Relaxed structures: Sc2Al3B3N8

Hydrostatic pressure was applied to Sc2Al3B3N8. The atoms and the lattice relaxed at each pressure.

Sc2Al3B3N8 (Pm), at 2 GPa, relaxed in r2SCAN (VASP):
{"group": "Pm", "cell": {"a": 5.428, "b": 2.994, "c": 9.264, "beta": 90.09}, "sites": [["Al", "1a", 0.8437, 0, 0.006], ["Al", "1b", 0.3086, 0.5, 0.5062], ["Al", "1b", 0.3176, 0.5, 0.004], ["B", "1a", 0.1409, 0, 0.7414], ["B", "1a", 0.163, 0, 0.2513], ["B", "1a", 0.8719, 0, 0.4868], ["N", "1a", 0.1253, 0, 0.5708], ["N", "1a", 0.1587, 0, 0.083], ["N", "1a", 0.8933, 0, 0.8104], ["N", "1a", 0.9092, 0, 0.3261], ["N", "1b", 0.2904, 0.5, 0.7934], ["N", "1b", 0.2942, 0.5, 0.3053], ["N", "1b", 0.6553, 0.5, 0.045], ["N", "1b", 0.6836, 0.5, 0.5234], ["Sc", "1b", 0.6718, 0.5, 0.278], ["Sc", "1b", 0.6725, 0.5, 0.7489]]}

Sc2Al3B3N8 (Pm), at 2 GPa, relaxed in PBEsol (VASP):
{"group": "Pm", "cell": {"a": 5.437, "b": 2.976, "c": 9.232, "beta": 90.29}, "sites": [["Al", "1a", 0.8438, 0, 0.0069], ["Al", "1b", 0.3092, 0.5, 0.5071], ["Al", "1b", 0.3171, 0.5, 0.0034], ["B", "1a", 0.1422, 0, 0.7408], ["B", "1a", 0.1645, 0, 0.2522], ["B", "1a", 0.8695, 0, 0.4874], ["N", "1a", 0.1228, 0, 0.5708], ["N", "1a", 0.1587, 0, 0.0834], ["N", "1a", 0.8938, 0, 0.8099], ["N", "1a", 0.9093, 0, 0.3255], ["N", "1b", 0.2901, 0.5, 0.7909], ["N", "1b", 0.2945, 0.5, 0.3047], ["N", "1b", 0.6537, 0.5, 0.0457], ["N", "1b", 0.6866, 0.5, 0.5236], ["Sc", "1b", 0.6715, 0.5, 0.2782], ["Sc", "1b", 0.6725, 0.5, 0.7495]]}

Sc2Al3B3N8 (Pm), at 4 GPa, relaxed in r2SCAN (VASP):
{"group": "Pm", "cell": {"a": 5.417, "b": 2.982, "c": 9.237, "beta": 90.12}, "sites": [["Al", "1a", 0.8439, 0, 0.0062], ["Al", "1b", 0.3089, 0.5, 0.5065], ["Al", "1b", 0.3175, 0.5, 0.0037], ["B", "1a", 0.1415, 0, 0.7413], ["B", "1a", 0.1634, 0, 0.2515], ["B", "1a", 0.8711, 0, 0.4869], ["N", "1a", 0.1251, 0, 0.5708], ["N", "1a", 0.1588, 0, 0.0829], ["N", "1a", 0.8939, 0, 0.8106], ["N", "1a", 0.9091, 0, 0.3259], ["N", "1b", 0.2906, 0.5, 0.793], ["N", "1b", 0.294, 0.5, 0.3053], ["N", "1b", 0.6548, 0.5, 0.0448], ["N", "1b", 0.6836, 0.5, 0.5235], ["Sc", "1b", 0.6713, 0.5, 0.2778], ["Sc", "1b", 0.6726, 0.5, 0.7492]]}

Sc2Al3B3N8 (Pm), at 4 GPa, relaxed in PBEsol (VASP):
{"group": "Pm", "cell": {"a": 5.426, "b": 2.964, "c": 9.202, "beta": 90.32}, "sites": [["Al", "1a", 0.844, 0, 0.0072], ["Al", "1b", 0.3095, 0.5, 0.5075], ["Al", "1b", 0.317, 0.5, 0.003], ["B", "1a", 0.1428, 0, 0.7408], ["B", "1a", 0.1648, 0, 0.2523], ["B", "1a", 0.8688, 0, 0.4875], ["N", "1a", 0.1225, 0, 0.5707], ["N", "1a", 0.1588, 0, 0.0833], ["N", "1a", 0.8946, 0, 0.8102], ["N", "1a", 0.9091, 0, 0.3252], ["N", "1b", 0.2904, 0.5, 0.7905], ["N", "1b", 0.2943, 0.5, 0.3048], ["N", "1b", 0.6532, 0.5, 0.0454], ["N", "1b", 0.6865, 0.5, 0.5237], ["Sc", "1b", 0.6709, 0.5, 0.278], ["Sc", "1b", 0.6727, 0.5, 0.7499]]}

Sc2Al3B3N8 (Pm), at 8 GPa, relaxed in r2SCAN (VASP):
{"group": "Pm", "cell": {"a": 5.398, "b": 2.959, "c": 9.183, "beta": 90.17}, "sites": [["Al", "1a", 0.8443, 0, 0.0068], ["Al", "1b", 0.3094, 0.5, 0.5071], ["Al", "1b", 0.3172, 0.5, 0.0031], ["B", "1a", 0.1427, 0, 0.7413], ["B", "1a", 0.164, 0, 0.2518], ["B", "1a", 0.8697, 0, 0.4872], ["N", "1a", 0.1244, 0, 0.5707], ["N", "1a", 0.1591, 0, 0.0827], ["N", "1a", 0.8952, 0, 0.8111], ["N", "1a", 0.9087, 0, 0.3254], ["N", "1b", 0.291, 0.5, 0.7923], ["N", "1b", 0.2935, 0.5, 0.3055], ["N", "1b", 0.654, 0.5, 0.0443], ["N", "1b", 0.6835, 0.5, 0.5236], ["Sc", "1b", 0.6702, 0.5, 0.2773], ["Sc", "1b", 0.6729, 0.5, 0.7498]]}

Sc2Al3B3N8 (Pm), at 8 GPa, relaxed in PBEsol (VASP):
{"group": "Pm", "cell": {"a": 5.408, "b": 2.941, "c": 9.143, "beta": 90.38}, "sites": [["Al", "1a", 0.8445, 0, 0.008], ["Al", "1b", 0.3102, 0.5, 0.5084], ["Al", "1b", 0.3168, 0.5, 0.0023], ["B", "1a", 0.144, 0, 0.7406], ["B", "1a", 0.1654, 0, 0.2526], ["B", "1a", 0.8673, 0, 0.4877], ["N", "1a", 0.1216, 0, 0.5705], ["N", "1a", 0.1593, 0, 0.0831], ["N", "1a", 0.8961, 0, 0.8107], ["N", "1a", 0.9087, 0, 0.3245], ["N", "1b", 0.291, 0.5, 0.7896], ["N", "1b", 0.2937, 0.5, 0.305], ["N", "1b", 0.6523, 0.5, 0.0448], ["N", "1b", 0.6863, 0.5, 0.5238], ["Sc", "1b", 0.6696, 0.5, 0.2776], ["Sc", "1b", 0.6732, 0.5, 0.7507]]}
